Relaxed structures: Ca8Mg2Rh

Films of Ca8Mg2Rh with (001) faces were cut to different thicknesses. Each has the bulk's composition, and bare surfaces. Indices refer to the conventional cell of the ordered crystal (C2/m). The in-plane lattice was held at the bulk's, and all atoms relaxed.

Ca8Mg2Rh (C2/m), relaxed in PBEsol:
{"group": "C2/m", "cell": {"a": 18.744, "b": 5.682, "c": 7.166, "beta": 110.63}, "sites": [["Ca", "4i", 0.0138, 0.5, 0.7858], ["Ca", "4i", 0.0934, 0, 0.4003], ["Ca", "4i", 0.1372, 0, 0.9387], ["Ca", "4i", 0.2041, 0.5, 0.2704], ["Mg", "4i", 0.1821, 0.5, 0.7151], ["Rh", "2a", 0, 0, 0]]}

The (001) surface of Ca8Mg2Rh (C2/m), 6.7 Å film, relaxed in r2SCAN:
11
Lattice="9.9444 -0.0056 0 -1.677 5.532 0 0 0 18.3696" pbc="T T F"
Ca 3.628 1.1 6.689
Mg 7.254 2.199 7.491
Ca 0.915 3.298 7.716
Ca 4.71 4.448 7.797
Ca 8.166 5.496 8.344
Rh 2.453 0.744 9.185
Ca 5.008 1.518 10.026
Ca 8.464 2.566 10.572
Ca 2.314 3.722 10.654
Mg 5.92 4.815 10.879
Ca 1.279 0.388 11.68

The (001) surface of Ca8Mg2Rh (C2/m), 6.7 Å film, relaxed in PBEsol:
11
Lattice="9.7932 0 0 -1.6485 5.4378 0 0 0 18.3696" pbc="T T F"
Ca 3.578 1.085 6.701
Mg 7.138 2.164 7.464
Ca 0.917 3.247 7.721
Ca 4.617 4.368 7.855
Ca 8.035 5.404 8.339
Rh 2.416 0.733 9.185
Ca 4.943 1.498 10.031
Ca 8.36 2.534 10.514
Ca 2.268 3.656 10.649
Mg 5.839 4.739 10.905
Ca 1.255 0.38 11.668

The (001) surface of Ca8Mg2Rh (C2/m), 13.4 Å film, relaxed in r2SCAN:
22
Lattice="9.9444 -0.0056 0 -1.677 5.532 0 0 0 25.0761" pbc="T T F"
Ca 3.428 1.039 6.545
Mg 7.227 2.191 7.549
Ca 4.606 4.416 7.698
Ca 0.852 3.278 7.852
Ca 8.032 5.455 8.48
Rh 2.363 0.716 9.041
Ca 4.903 1.486 9.835
Ca 8.429 2.555 10.845
Ca 2.32 3.724 10.797
Mg 5.659 4.736 11.139
Ca 1.503 0.456 11.716
Ca 5.857 1.775 13.36
Mg 0.024 3.028 13.937
Ca 7.199 5.202 14.231
Ca 3.362 4.04 14.279
Ca 2.457 0.745 15.241
Rh 4.997 1.515 16.035
Ca 7.595 2.303 16.596
Ca 4.831 4.485 17.224
Ca 1.077 3.347 17.378
Mg 0.133 0.04 17.528
Ca 3.932 1.192 18.531

The (001) surface of Ca8Mg2Rh (C2/m), 13.4 Å film, relaxed in PBEsol:
22
Lattice="9.7932 0 0 -1.6485 5.4378 0 0 0 25.0761" pbc="T T F"
Ca 3.404 1.032 6.596
Mg 7.159 2.17 7.553
Ca 4.553 4.349 7.746
Ca 0.873 3.233 7.893
Ca 7.936 5.375 8.523
Rh 2.367 0.717 9.084
Ca 4.887 1.481 9.843
Ca 8.338 2.528 10.849
Ca 2.322 3.673 10.796
Mg 5.605 4.668 11.152
Ca 1.498 0.454 11.743
Ca 5.751 1.743 13.333
Mg -0.005 2.967 13.924
Ca 7.056 5.108 14.227
Ca 3.279 3.963 14.28
Ca 2.362 0.716 15.233
Rh 4.883 1.48 15.992
Ca 7.458 2.261 16.553
Ca 4.728 4.402 17.184
Ca 1.048 3.287 17.33
Mg 0.09 0.027 17.523
Ca 3.845 1.166 18.48

The (001) surface of Ca8Mg2Rh (C2/m), 20.1 Å film, relaxed in r2SCAN:
33
Lattice="9.9444 -0.0056 0 -1.677 5.532 0 0 0 31.7825" pbc="T T F"
Ca 3.302 1.001 6.414
Mg 7.289 2.21 7.458
Ca 4.618 4.42 7.507
Ca 0.923 3.3 7.969
Ca 8.036 5.456 8.401
Rh 2.364 0.716 8.967
Ca 4.914 1.49 9.625
Ca 8.401 2.547 10.845
Ca 2.434 3.758 10.919
Mg 5.688 4.744 10.97
Ca 1.504 0.456 11.665
Ca 5.617 1.703 13.204
Mg 0.03 3.029 13.875
Ca 7.087 5.169 14.092
Ca 3.289 4.017 14.486
Ca 2.258 0.685 15.378
Rh 4.907 1.487 15.891
Ca 7.555 2.29 16.405
Ca 4.847 4.49 17.297
Ca 1.049 3.338 17.691
Mg 8.106 5.477 17.908
Ca 4.197 1.272 18.578
Ca 8.309 2.519 20.118
Mg 2.448 3.762 20.813
Ca 1.413 0.428 20.937
Ca 5.702 4.749 20.863
Ca 4.899 1.485 22.158
Rh 7.45 2.258 22.815
Ca 0.1 3.05 23.382
Ca 7.213 5.207 23.813
Mg 2.524 0.765 24.325
Ca 3.519 4.087 24.276
Ca 6.511 1.974 25.368

The (001) surface of Ca8Mg2Rh (C2/m), 20.1 Å film, relaxed in PBEsol:
33
Lattice="9.7932 0 0 -1.6485 5.4378 0 0 0 31.7825" pbc="T T F"
Ca 3.271 0.992 6.535
Mg 7.195 2.181 7.523
Ca 4.543 4.346 7.625
Ca 0.919 3.247 8.046
Ca 7.924 5.371 8.497
Rh 2.351 0.713 9.073
Ca 4.886 1.481 9.709
Ca 8.313 2.52 10.889
Ca 2.413 3.7 10.948
Mg 5.63 4.676 11.043
Ca 1.49 0.452 11.74
Ca 5.557 1.685 13.227
Mg 0.023 2.976 13.903
Ca 6.97 5.082 14.132
Ca 3.244 3.952 14.497
Ca 2.218 0.673 15.38
Rh 4.833 1.465 15.891
Ca 7.447 2.258 16.402
Ca 4.773 4.416 17.285
Ca 1.047 3.286 17.651
Mg 7.995 5.392 17.879
Ca 4.108 1.245 18.556
Ca 8.176 2.478 20.043
Mg 2.387 3.692 20.74
Ca 5.604 4.668 20.834
Ca 1.353 0.41 20.894
Ca 4.78 1.449 22.074
Rh 7.315 2.217 22.709
Ca 0.093 2.997 23.286
Ca 7.098 5.121 23.737
Ca 3.475 4.022 24.157
Mg 2.471 0.749 24.26
Ca 6.394 1.938 25.248
